Relaxed structures: LaNiZn

Films of LaNiZn with (10-10) faces were cut to different thicknesses. Each has the bulk's composition, and bare surfaces. Indices refer to the conventional cell of the ordered crystal (P-62m). The in-plane lattice was held at the bulk's, and all atoms relaxed.

LaNiZn (P-62m), relaxed in PBEsol (Quantum ESPRESSO):
{"group": "P-62m", "cell": {"a": 7.107, "c": 3.897}, "sites": [["La", "3f", 0, 0.5829, 0], ["Ni", "1a", 0, 0, 0], ["Ni", "2d", "1/3", "2/3", 0.5], ["Zn", "3g", 0, 0.2278, 0.5]]}

The (10-10) surface of LaNiZn (P-62m), 6.2 Å film, relaxed in PBEsol (Quantum ESPRESSO):
9
Lattice="7.1102 0 0 0 3.8981 0 0 0 18.1376" pbc="T T F"
La 2.05 0 6.64
Ni 0.068 1.949 7.207
Zn 4.44 1.949 7.67
Ni 3.422 0 9.069
La 6.491 0 9.069
Zn 1.857 1.949 9.069
Zn 4.44 1.949 10.468
Ni 0.068 1.949 10.931
La 2.05 0 11.498

The (10-10) surface of LaNiZn (P-62m), 12.3 Å film, relaxed in PBEsol (Quantum ESPRESSO):
18
Lattice="7.1102 0 0 0 3.8981 0 0 0 24.2963" pbc="T T F"
La 2.072 0 6.647
Ni 0.081 1.949 7.21
Zn 4.494 1.949 7.701
Ni 3.466 0 9.015
La 6.544 0 9.049
Zn 1.908 1.949 9.063
Zn 4.349 1.949 10.462
Ni 7.045 1.949 11.14
La 2.036 0 11.629
La 5.591 0 12.667
Ni 3.49 1.949 13.157
Zn 0.794 1.949 13.834
La 2.989 0 15.247
Zn 5.463 1.949 15.233
Ni 7.021 0 15.281
Zn 0.939 1.949 16.596
Ni 3.636 1.949 17.086
La 5.627 0 17.649

The (10-10) surface of LaNiZn (P-62m), 18.5 Å film, relaxed in PBEsol (Quantum ESPRESSO):
27
Lattice="7.1102 0 0 0 3.8981 0 0 0 30.455" pbc="T T F"
La 2.077 0 6.637
Ni 0.088 1.949 7.21
Zn 4.497 1.949 7.687
Ni 3.474 0 9.001
La 6.54 0 9.04
Zn 1.914 1.949 9.063
Zn 4.35 1.949 10.462
Ni 7.063 1.949 11.117
La 2.049 0 11.632
La 5.617 0 12.662
Ni 3.539 1.949 13.155
Zn 0.802 1.949 13.829
La 2.961 0 15.227
Ni 7.089 0 15.227
Zn 5.473 1.949 15.227
Zn 0.802 1.949 16.625
Ni 3.539 1.949 17.3
La 5.617 0 17.793
La 2.049 0 18.822
Ni 7.063 1.949 19.338
Zn 4.35 1.949 19.993
La 6.54 0 21.415
Zn 1.914 1.949 21.392
Ni 3.474 0 21.453
Zn 4.497 1.949 22.768
Ni 0.088 1.949 23.245
La 2.077 0 23.818
